Relaxed structures: InGaNSb

Sheets with different numbers of (100) layers were taken from layered InGaNSb, stacked as in the bulk. Indices refer to the conventional cell of the ordered crystal (Cm). Each sheet stands free in vacuum, and its atoms and in-plane lattice relaxed.

A sheet of InGaNSb (Cm), 1 layer, relaxed in rVV10:
8
Lattice="3.3267 0 0 0 5.8646 0 0 0 20.0325" pbc="T T F"
Sb 1.663 1.726 6.489
In 0 3.42 8.572
Ga 1.663 0.612 9.028
N 1.663 4.568 9.402
N 0 1.466 9.755
Ga 0 1.922 11.639
In 1.663 4.263 11.629
Sb 1.663 0.608 13.465

A sheet of InGaNSb (Cm), 2 layers, relaxed in rVV10:
16
Lattice="3.3336 0 0 0 5.895 0 0 0 28.7783" pbc="T T F"
Sb 1.667 1.759 6.474
In 0 3.454 8.554
Ga 1.667 0.623 9.002
N 1.667 4.608 9.369
N 0 1.482 9.729
Ga 0 1.941 11.614
In 1.667 4.301 11.613
Sb 1.667 0.635 13.507
Sb 0 3.353 15.262
In 1.667 5.064 17.316
Ga 0 2.224 17.81
N 0 0.313 18.166
N 1.667 3.093 18.511
Ga 1.667 3.548 20.397
In 0 5.893 20.386
Sb 0 2.219 22.216
